CsK3Au4Pb2 (P1)

CsK3Au4Pb2 was built from K2Au2Pb (C2/c) by replacing 25% of the K by Cs in an ordered pattern.

How was it computed?
The geometry is from r2SCAN (500 eV cutoff). Values from the hybrid HSE06 and PBEsol follow a separate relaxation.

Computing times, on virtual CPUs of a shared AMD EPYC server
Method | k-points | One run
r2SCAN | 6×6×4 | 4.8 min on 2 CPUs
PBEsol | 6×6×4 | 3.5 min on 1 CPU
r2SCAN+SOC | 6×6×4 | 2.8 min on 6 CPUs
HSE06 | 6×6×4 | 1.9 min on 8 CPUs
One run is the wall time to compute the 10-atom cell from scratch, at fixed geometry with those k-points, plus any analysis of its bands, orbitals and charges, which differs between methods.

HSE06 tends to make a metal's bands too wide and its moments too large, so a GGA is often nearer to measurement. The density of states is a broadened average over interpolated bands, and can be 20% or more from the value at the Fermi level itself.

Where are the atoms?
The crystal is triclinic (P1). Its primitive cell in fractional coordinates:
a, b, c = 6.796, 6.607, 8.241 Å; α, β, γ = 98.82°, 99.41°, 62.53°
Cs 0.0205 0.2621 0.1271
K 0.9794 0.7257 0.8624
K 0.7245 0.982 0.3674
K 0.2787 0.021 0.6358
Au 0.7911 0.4986 0.5012
Au 0.1945 0.5211 0.5078
Au 0.5129 0.205 0.0076
Au 0.5072 0.782 0.9918
Pb 0.4091 0.5942 0.2568
Pb 0.582 0.4083 0.742

What is known of its stability?
At 0 K, r2SCAN finds no imaginary vibration at the zone centre. Its r2SCAN energy of mixing from K2Au2Pb and Cs2Au2Pb in the C2/c structure is +8 meV/atom.

What does the calculation predict?
Property | Method and value
Formation energy (eV/atom) | r2SCAN gives −0.325, HSE06 gives −0.237, PBEsol gives −0.215
Volume per atom (Å³) | r2SCAN gives 32.26, HSE06 gives 33.20, PBEsol gives 31.30
Bulk modulus (GPa) | PBEsol gives 26
Density of states within 0.4 eV of E_F (states/eV per atom) | r2SCAN gives 0.32, HSE06 gives 0.27, PBEsol gives 0.35
Shear modulus (GPa) | PBEsol gives 11
Debye temperature from elasticity (K) | PBEsol gives 125

It has no band gap in r2SCAN. It has none in HSE06 either.